Relaxed structures: HfTa2C3

One point defect at a time was put into HfTa2C3: Hf vacancy; Ta vacancy. The perfect cell has 24 atoms. Its lattice was held, and the atoms relaxed.

A neutral Hf vacancy in HfTa2C3 (P-3m1), 24-atom cell, relaxed in PBE (GPAW):
{"group": "P-3m1", "cell": {"a": 6.411, "c": 7.847}, "sites": [["C", "1b", 0, 0, 0.5], ["C", "2d", "1/3", "2/3", 0.8267], ["C", "3f", 0, 0.5, 0.5], ["C", "6i", 0.1695, 0.3389, 0.1815], ["Hf", "3e", 0, 0.5, 0], ["Ta", "2d", "1/3", "2/3", 0.3439], ["Ta", "6i", 0.1629, 0.3258, 0.6715]]}

A neutral Ta vacancy in HfTa2C3 (P-3m1), 24-atom cell, relaxed in PBE (GPAW):
{"group": "P3m1", "cell": {"a": 6.411, "c": 7.847}, "sites": [["C", "1a", 0, 0, 0.1759], ["C", "1b", "1/3", "2/3", 0.5016], ["C", "1c", "2/3", "1/3", 0.8231], ["C", "3d", 0.1724, 0.3448, 0.8277], ["C", "3d", 0.3405, 0.1703, 0.4954], ["C", "3d", 0.5006, 0.0012, 0.1753], ["Hf", "1b", "1/3", "2/3", 0.0075], ["Hf", "3d", 0.3291, 0.1645, 0.9916], ["Ta", "1c", "2/3", "1/3", 0.3292], ["Ta", "3d", 0.004, 0.502, 0.6659], ["Ta", "3d", 0.1631, 0.3262, 0.3443]]}
